Relaxed structures: Sr2CrNbO6

One point defect at a time was put into Sr2CrNbO6: O vacancy (5-fold site); Sr vacancy; O interstitial. The perfect cell has 30 atoms. Its lattice was held, and the atoms relaxed.

A neutral O vacancy (5-fold site) in Sr2CrNbO6 (C2/m), 30-atom cell, spin-polarized, not the ground state, relaxed in r2SCAN:
29
Lattice="3.2438 0 -4.5513 6.4058 0 4.5622 -1.581 -8.3523 -4.5568" pbc="T T T"
O 3.952 -4.193 -5.76
O 4.035 -6.977 -5.71
O 1.545 -5.642 -5.535
Cr 3.265 -5.575 -4.533
O 4.955 -5.497 -3.57
O 7.299 -6.966 -3.373
Sr -0.003 -5.559 -3.418
Sr 4.822 -2.793 -3.413
O 2.474 -1.386 -3.378
O 2.618 -6.966 -3.265
O 2.551 -4.18 -3.334
Nb 6.429 -5.58 -2.275
Nb 1.604 -2.773 -2.28
O 0.645 -1.401 -1.254
O 5.47 -6.951 -1.248
O 5.533 -4.159 -1.203
O 5.616 -1.375 -1.153
Sr 3.206 0 -1.181
Sr 3.224 -5.506 -1.13
Sr 8.049 -2.846 -1.124
O 3.126 -2.71 -0.979
Cr 4.846 -2.777 0.024
O 6.536 -2.855 0.987
O 1.76 0 0.994
Sr 6.431 0 1.133
O 4.132 -4.172 1.223
O 4.199 -1.387 1.291
Nb 3.195 0 2.248
Cr 6.287 0 4.478

A neutral O vacancy (5-fold site) in Sr2CrNbO6 (C2/m), 30-atom cell, spin-polarized, not the ground state, relaxed in PBEsol:
29
Lattice="3.2239 0 -4.5229 6.3646 0 4.5323 -1.5703 -8.2962 -4.5276" pbc="T T T"
O 4.023 -6.926 -5.659
O 3.929 -4.172 -5.715
O 1.549 -5.615 -5.502
Cr 3.25 -5.543 -4.503
O 4.912 -5.46 -3.547
O 7.248 -6.935 -3.373
Sr -0.001 -5.506 -3.399
Sr 4.793 -2.79 -3.394
O 2.453 -1.361 -3.378
O 2.603 -6.915 -3.25
O 2.534 -4.157 -3.324
Nb 6.39 -5.542 -2.261
Nb 1.596 -2.755 -2.265
O 5.425 -6.919 -1.231
O 5.5 -4.125 -1.188
O 0.63 -1.377 -1.235
Sr 3.185 0 -1.178
Sr 3.207 -5.454 -1.12
Sr 8.001 -2.842 -1.116
O 5.594 -1.37 -1.132
O 3.119 -2.682 -0.974
Cr 4.82 -2.754 0.025
O 6.482 -2.836 0.981
O 1.725 0 0.986
Sr 6.388 0 1.132
O 4.105 -4.139 1.203
O 4.173 -1.381 1.278
Nb 3.163 0 2.224
Cr 6.263 0 4.457

A neutral Sr vacancy in Sr2CrNbO6 (C2/m), 30-atom cell, spin-polarized, not the ground state, relaxed in r2SCAN:
29
Lattice="3.2438 0 -4.5513 6.4058 0 4.5622 -1.581 -8.3523 -4.5568" pbc="T T T"
Cr 1.68 -8.347 -9.074
O 3.214 -8.346 -7.983
Nb 4.944 -8.348 -6.745
O 3.999 -6.911 -5.731
O 1.639 -5.541 -5.667
O 4.026 -4.186 -5.671
Sr 1.697 -8.347 -5.629
O 6.487 -8.348 -5.647
Cr 3.215 -5.575 -4.546
O 2.356 -6.91 -3.42
O 7.314 -6.933 -3.399
Sr 0.012 -5.56 -3.398
O 4.806 -5.506 -3.416
O 2.419 -4.186 -3.411
O 7.243 -4.156 -3.406
Sr 4.836 -2.783 -3.393
O 2.491 -1.41 -3.405
Nb 6.387 -5.642 -2.289
Nb 1.562 -2.701 -2.295
O 5.581 -1.429 -1.175
O 5.637 -6.932 -1.051
Sr 3.188 -5.555 -1.136
O 5.607 -4.155 -1.114
O 3.221 -2.802 -1.11
Sr 8.013 -2.788 -1.131
O 0.815 -1.409 -1.056
Cr 4.795 -2.768 0.009
O 6.387 -2.836 1.141
O 3.936 -1.43 1.136

A neutral Sr vacancy in Sr2CrNbO6 (C2/m), 30-atom cell, spin-polarized, not the ground state, relaxed in PBEsol:
29
Lattice="3.2239 0 -4.5229 6.3646 0 4.5323 -1.5703 -8.2962 -4.5276" pbc="T T T"
Cr 1.659 -8.291 -9.023
O 3.203 -8.291 -7.927
Nb 4.899 -8.292 -6.715
O 3.97 -6.855 -5.687
Sr 1.685 -8.291 -5.594
O 6.449 -8.291 -5.609
O 1.632 -5.501 -5.628
O 3.998 -4.16 -5.632
Cr 3.199 -5.535 -4.516
O 2.348 -6.856 -3.404
O 7.271 -6.896 -3.382
Sr 0.013 -5.529 -3.377
O 4.771 -5.47 -3.402
O 2.408 -4.161 -3.394
Sr 4.807 -2.757 -3.372
O 2.477 -1.391 -3.389
Nb 6.352 -5.596 -2.272
Nb 1.558 -2.689 -2.276
O 5.54 -1.429 -1.158
Sr 3.169 -5.531 -1.129
O 5.569 -4.124 -1.106
O 3.203 -2.785 -1.101
Sr 7.964 -2.756 -1.124
O 5.597 -6.894 -1.041
O 0.804 -1.39 -1.047
Cr 4.77 -2.752 0.011
O 3.979 -4.126 1.132
O 6.341 -2.817 1.126
O 3.917 -1.431 1.125

A neutral O interstitial in Sr2CrNbO6 (C2/m), 30-atom cell, spin-polarized, not the ground state, relaxed in r2SCAN:
31
Lattice="3.2438 0 -4.5513 6.4058 0 4.5622 -1.581 -8.3523 -4.5568" pbc="T T T"
Cr 1.645 -8.322 -9.057
O 3.209 -8.209 -7.881
O 4.238 -6.816 -5.738
O 1.702 -5.718 -5.703
O 3.981 -4.077 -5.637
Cr 3.337 -5.613 -4.571
O 1.423 -3.941 -3.752
O 2.568 -7.077 -3.499
Sr 4.87 -8.254 -3.381
O 7.137 -7.012 -3.351
O 4.895 -5.48 -3.393
O 2.523 -1.461 -3.412
Sr -0.143 -5.683 -3.328
Sr 4.83 -2.742 -3.348
O 2.698 -4.362 -3.219
Nb 1.636 -8.315 -2.277
Nb 6.458 -5.518 -2.17
Nb 1.566 -2.689 -2.191
Sr 8 -2.629 -1.208
O 5.748 -4.059 -1.075
O 3.23 -2.823 -1.092
O 0.967 -1.255 -1.055
O 5.555 -1.257 -1.055
Sr 3.24 -0.001 -1.099
O 5.533 -6.842 -1.035
Sr 3.254 -5.52 -0.99
Cr 4.816 -2.705 0.077
O 4.114 -4.204 1.189
O 3.78 -1.447 1.154
O 6.221 -2.332 1.39
O 4.835 -0.061 3.409

A neutral O interstitial in Sr2CrNbO6 (C2/m), 30-atom cell, spin-polarized, not the ground state, relaxed in PBEsol:
31
Lattice="3.2239 0 -4.5229 6.3646 0 4.5323 -1.5703 -8.2962 -4.5276" pbc="T T T"
Cr 1.638 -8.267 -9
O 3.178 -8.154 -7.827
O 4.229 -6.753 -5.707
O 1.706 -5.681 -5.661
O 3.951 -4.046 -5.584
Cr 3.32 -5.577 -4.546
O 1.381 -3.91 -3.732
O 2.566 -7.043 -3.501
Sr 4.845 -8.193 -3.361
O 4.852 -5.435 -3.369
O 2.511 -1.449 -3.402
O 7.089 -6.972 -3.335
Sr -0.149 -5.654 -3.301
Sr 4.791 -2.726 -3.325
O 2.654 -4.354 -3.207
Nb 1.631 -8.261 -2.266
Nb 6.418 -5.477 -2.154
Nb 1.559 -2.671 -2.176
Sr 7.949 -2.607 -1.203
O 5.718 -4.016 -1.064
O 3.23 -2.813 -1.096
Sr 3.225 -0.005 -1.092
O 5.494 -6.796 -1.017
Sr 3.237 -5.478 -0.979
O 0.97 -1.234 -1.039
O 5.519 -1.246 -1.035
Cr 4.789 -2.688 0.075
O 3.746 -1.457 1.14
O 4.098 -4.175 1.17
O 6.17 -2.303 1.386
O 4.819 -0.062 3.383
